Relaxed structures: CdZn3O4

One point defect at a time was put into CdZn3O4: O vacancy (site 2 of 4); O vacancy (site 3 of 4); Zn-on-Cd antisite. The perfect cell has 32 atoms. Its lattice was held, and the atoms relaxed.

A neutral O vacancy (site 2 of 4) in CdZn3O4 (P3m1), 32-atom cell, relaxed in PBEsol:
{"group": "P3m1", "cell": {"a": 6.581, "c": 10.87}, "sites": [["Cd", "1a", 0, 0, 0.7571], ["Cd", "3d", 0.0053, 0.5027, 0.7539], ["O", "1a", 0, 0, 0.9576], ["O", "1c", "2/3", "1/3", 0.1926], ["O", "1c", "2/3", "1/3", 0.6685], ["O", "3d", 0.0026, 0.5013, 0.9576], ["O", "3d", 0.1631, 0.3261, 0.1993], ["O", "3d", 0.1642, 0.3283, 0.6598], ["O", "3d", 0.5, 0, 0.4314], ["Zn", "1a", 0, 0, 0.2795], ["Zn", "1c", "2/3", "1/3", 0.0111], ["Zn", "1c", "2/3", "1/3", 0.4895], ["Zn", "3d", 0.1607, 0.3215, 0.4811], ["Zn", "3d", 0.1654, 0.3308, 0.0178], ["Zn", "3d", 0.5007, 0.0014, 0.25]]}

A neutral O vacancy (site 3 of 4) in CdZn3O4 (P3m1), 32-atom cell, relaxed in PBEsol:
{"group": "P3m1", "cell": {"a": 6.581, "c": 10.87}, "sites": [["Cd", "1b", "1/3", "2/3", 0.7602], ["Cd", "3d", 0.2865, 0.1432, 0.7467], ["O", "1a", 0, 0, 0.1996], ["O", "1b", "1/3", "2/3", 0.4349], ["O", "1b", "1/3", "2/3", 0.9616], ["O", "3d", 0.0003, 0.5001, 0.1958], ["O", "3d", 0.3325, 0.1663, 0.9571], ["O", "3d", 0.3346, 0.1673, 0.435], ["O", "3d", 0.5049, 0.0097, 0.6741], ["Zn", "1a", 0, 0, 0.0133], ["Zn", "1a", 0, 0, 0.4648], ["Zn", "1b", "1/3", "2/3", 0.2511], ["Zn", "3d", 0.0024, 0.5012, 0.4947], ["Zn", "3d", 0.3374, 0.1687, 0.2489], ["Zn", "3d", 0.5019, 0.0039, 0.0107]]}

A neutral Zn-on-Cd antisite in CdZn3O4 (P3m1), 32-atom cell, relaxed in PBEsol:
{"group": "P3m1", "cell": {"a": 6.581, "c": 10.87}, "sites": [["Cd", "3d", 0, 0.5, 0.7563], ["O", "1a", 0, 0, 0.4326], ["O", "1a", 0, 0, 0.9374], ["O", "1c", "2/3", "1/3", 0.1977], ["O", "1c", "2/3", "1/3", 0.6653], ["O", "3d", 0.0034, 0.5017, 0.4337], ["O", "3d", 0.156, 0.312, 0.6742], ["O", "3d", 0.1657, 0.3315, 0.1919], ["O", "3d", 0.5005, 0.001, 0.9585], ["Zn", "1a", 0, 0, 0.2517], ["Zn", "1a", 0, 0, 0.7481], ["Zn", "1c", "2/3", "1/3", 0.0161], ["Zn", "1c", "2/3", "1/3", 0.4865], ["Zn", "3d", 0.0028, 0.5014, 0.2512], ["Zn", "3d", 0.1637, 0.3274, 0.0094], ["Zn", "3d", 0.1654, 0.3308, 0.4929]]}
